LaFI2 (R3m)

The starting structure is a calculated one from the Alexandria database (agm003625533).

The geometry is from HSE06+D3 (VASP, 520 eV cutoff) under symmetry constraints. Values from r2SCAN+D3(BJ) (our DFT code), the machine-learned potential PET-MAD-S 1.6+D3(BJ) and r2SCAN+D3(BJ)-ATM (our DFT code) follow a separate relaxation.

Computing times, on virtual CPUs of a shared AMD EPYC server
Method | k-points | One run
HSE06+D3 (VASP) | 4×4×4 | not given
r2SCAN+D3(BJ) (our DFT code) | 7×7×7 | 37 s on 1 CPU
r2SCAN+D3(BJ)-ATM (our DFT code) | 7×7×7 | 20 s on 1 CPU
TASK (VASP) | 7×7×7 | not given
PET-MAD-S 1.6+D3(BJ) | n/a | under 1 s on 1 CPU
One run is the wall time to compute the 4-atom cell from scratch, at fixed geometry with those k-points, plus any analysis of its bands, orbitals and charges, which differs between methods. Semilocal runs correct the energies, forces and stresses of HSE06+D3 (VASP) for a coarse k-mesh, and a single run's time leaves them out.

Spin-orbit coupling is left out of the properties listed below, though the crystal holds I. The formation energy's elemental references include the I2 molecule. HSE06+D3 (VASP): In tests on layered crystals, this functional mostly had a layer's own lattice within 1%, but put the layers 2 to 3% too far apart. The HSE06+D3 k-mesh is coarse, which can put its gap about 0.05 eV off.

Property | HSE06+D3 | r2SCAN+D3(BJ) | PET-MAD-S 1.6+D3(BJ) | r2SCAN+D3(BJ)-ATM
Band gap (eV) | 3.77 | 3.02 | n/a | 3.03
Formation energy (eV/atom) | n/a | −2.912 | −2.921 | −2.907
Volume per atom (Å³) | 32.00 | 31.46 | 31.13 | 31.66
Bulk modulus (GPa) | n/a | n/a | 24 | n/a
Harmonic-mean electron mass (m_e) | 0.844 | 1.448 | n/a | 1.456
Harmonic-mean hole mass (m_e) | 0.73 | 0.76 | n/a | 0.77
Shear modulus (GPa) | n/a | n/a | 12 | n/a

In HSE06+D3 the gap is direct; the valence edge is mainly I p. TASK in the program VASP disagrees on the harmonic-mean electron mass, giving 2.417 m_e.

At 0 K, rVV10 in our DFT code finds no imaginary vibration at the zone centre.

{"space_group": "R3m (No. 160, hexagonal axes)", "abc_angstrom": [4.285, 4.285, 24.149], "angles": [90, 90, 120], "sites": [["F", "3a", 0, 0, 0.6667], ["I", "3a", 0, 0, 0.2416], ["I", "3a", 0, 0, 0.4251], ["La", "3a", 0, 0, 0]]}